Monoclinic Li2MoCo3O8 from first principles

The starting structure is that of Li2WCr3O8 (P63mc), with Cr replaced by Co, and W replaced by Mo.

Method
VASP relaxed the atoms and the lattice in PBE+U, with PBE PAW potentials (Li_sv, O, Co, Mo_pv), a 520 eV cutoff, Gaussian smearing of 0.05 eV, U = 3.32 eV on Co d, U = 4.38 eV on Mo d and 5×5×3 k-points along the computed cell's own vectors. r2SCAN was run once at that geometry, with no U, from the same starting spins. The spins are collinear and spin–orbit coupling is left out, so no moment has an orbital part. An atom's moment is the part within a sphere round it, so the atoms' moments needn't add up to the cell's. In a test, a search of spin orders like the one below ended with antiparallel spins for three in four known antiferromagnets, and with parallel ones for seven in eight ferromagnets.

Computing times, on virtual CPUs of a shared server
Method | k-points | Work | Runs | Total CPU time
PBE+U (VASP) | 5×5×3 | 1 cell of 28 atoms, relaxed | 35 | 81 h
r2SCAN (VASP) | 5×5×3 | 1 cell of 28 atoms, fixed geometry | 1 | 5 h
A total includes any relaxation, mostly from another method's geometry, and further runs for band edges, spin states, other properties or references, whose cells and meshes can differ.

The relaxed crystal lies within 0.1 Å of the higher symmetry P63mc. In a test of crystals so near a higher symmetry, about one in twenty had stopped over 1 meV per atom short of its minimum. The PBE+U formation energy is against the pure elements, each relaxed by the same method but with no U on Co or Mo. It includes the fitted corrections of Wang et al. (2021) that the Materials Project uses: −0.687 eV for each O, −1.638 eV for each Co and −3.202 eV for each Mo. In a test on known compounds, such values lay typically 0.05 eV per atom from measured enthalpies, and over 0.18 in one case of ten. It doesn't show whether the crystal is stable against other compounds.

Structure
The crystal is monoclinic, Cc (No. 9), with a = 5.722 Å, b = 9.921 Å, c = 9.382 Å, β = 90.2°. These and the sites are of the conventional cell, and the computed one has 28 atoms.

Element | Site | Position | Spin moment in PBE+U (μB) | Spin moment in r2SCAN (μB)
Li | 4a | 0.0012, 0.6666, 0.3991 | 0.00 | 0.00
Li | 4a | 0.4984, 0.5003, 0.4947 | 0.00 | 0.00
O | 4a | 0.2476, 0.5844, 0.0974 | −0.01 | −0.01
O | 4a | 0.2236, 0.2594, 0.3341 | −0.02 | −0.02
O | 4a | 0.5000, 0.1666, 0.6103 | −0.01 | −0.01
O | 4a | 0.0012, 0.0002, 0.3068 | −0.01 | −0.02
O | 4a | 0.4968, 0.3351, 0.0985 | −0.01 | −0.01
O | 4a | 0.4998, 0.0182, 0.8350 | 0.00 | 0.01
O | 4a | 0.2802, 0.2395, 0.8371 | −0.01 | 0.00
O | 4a | 0.2448, 0.0834, 0.0988 | −0.02 | −0.02
Co | 4a | 0.2463, 0.4146, 0.2141 | 0.06 | 0.10
Co | 4a | 0.0024, 0.1697, 0.2134 | 0.05 | 0.09
Co | 4a | 0.2540, 0.0840, 0.7120 | 0.03 | 0.05
Mo | 4a | 0.0004, 0.3339, 0.4887 | 0.96 | 0.81

Results
Property | Method and value
Net spin moment of the 28-atom cell | PBE+U gives 2.00 μB, r2SCAN gives 2.00 μB
Formation energy | PBE+U gives −1.737 eV/atom
Volume | PBE+U gives 9.51 Å³ per atom

In PBE+U the state given has parallel spins, and a gap at the computed k-points. Its spins started with sizes of 0.6 μB on Co and 1 μB on Mo. The crystal was first relaxed from a start with parallel spins, and one other pattern of signs was then tried at that geometry. The first state was taken further. The other had antiparallel spins that cancel, and lay 43 meV per atom of Mo above it. An order that wasn't tried may lie lower. The same was done from high starting moments on Co, which ended 2 meV per atom higher, with up to 3.0 μB on Co. While the symmetry was kept, the lowest of these states had partly filled d levels and no gap. So it was relaxed again with no symmetry, which lets the d orbitals fill otherwise. That lowered it by 24 meV per atom, and gave the structure and values here. The orders weren't compared again. Any distortions of under 0.02 Å were then averaged out. The crystal started in the space group P63mc and ended in Cc. That change may belong to this one state at 0 K, and need not be seen in a sample.